Relaxed structures: Cs2Rb

Films of Cs2Rb with (010) faces were cut to different thicknesses. Each has the bulk's composition, and bare surfaces. Indices refer to the conventional cell of the ordered crystal (Fmmm). On the tetragonal axes of the simpler crystal in which Rb and Cs aren't told apart, (010) is of the type {110}. The in-plane lattice was held at the bulk's, and all atoms relaxed.

The (010) surface of Cs2Rb (Fmmm), 7.5 Å film, relaxed in PBEsol (GPAW):
6
Lattice="7.0749 0 0 -3.5374 11.2551 0 0 0 16.7741" pbc="T T F"
Cs 0 3.623 6.399
Cs 3.537 7.632 6.399
Rb 3.537 0 6.719
Rb 0 0 10.055
Cs 3.537 3.623 10.375
Cs 0 7.632 10.375

The (010) surface of Cs2Rb (Fmmm), 11.3 Å film, relaxed in PBEsol (GPAW):
9
Lattice="7.0749 0 0 -3.5374 11.2551 0 0 0 20.5482" pbc="T T F"
Cs 0 3.598 6.264
Cs 3.537 7.658 6.264
Rb 3.537 0 6.791
Rb 0 0 10.274
Cs 3.537 3.724 10.274
Cs 0 7.531 10.274
Rb 3.537 0 13.757
Cs 0 3.598 14.284
Cs 3.537 7.658 14.284

The (010) surface of Cs2Rb (Fmmm), 15.1 Å film, relaxed in PBEsol (GPAW):
12
Lattice="7.0749 0 0 -3.5374 11.2551 0 0 0 24.3222" pbc="T T F"
Cs 0 3.568 6.282
Cs 3.537 7.687 6.282
Rb 3.537 0 6.755
Cs 3.537 3.67 10.22
Cs 0 7.585 10.22
Rb 0 0 10.306
Rb 3.537 0 14.016
Cs 0 3.67 14.103
Cs 3.537 7.585 14.103
Rb 0 0 17.567
Cs 3.537 3.568 18.041
Cs 0 7.687 18.041

The (010) surface of Cs2Rb (Fmmm), 18.9 Å film, relaxed in PBEsol (GPAW):
15
Lattice="7.0749 0 0 -3.5374 11.2551 0 0 0 28.0963" pbc="T T F"
Cs 0 3.585 6.306
Cs 3.537 7.67 6.306
Rb 3.537 0 6.8
Cs 3.537 3.678 10.236
Cs 0 7.577 10.236
Rb 0 0 10.301
Rb 3.537 0 14.048
Cs 0 3.627 14.048
Cs 3.537 7.628 14.048
Rb 0 0 17.795
Cs 3.537 3.678 17.86
Cs 0 7.577 17.86
Rb 3.537 0 21.296
Cs 0 3.585 21.791
Cs 3.537 7.67 21.791
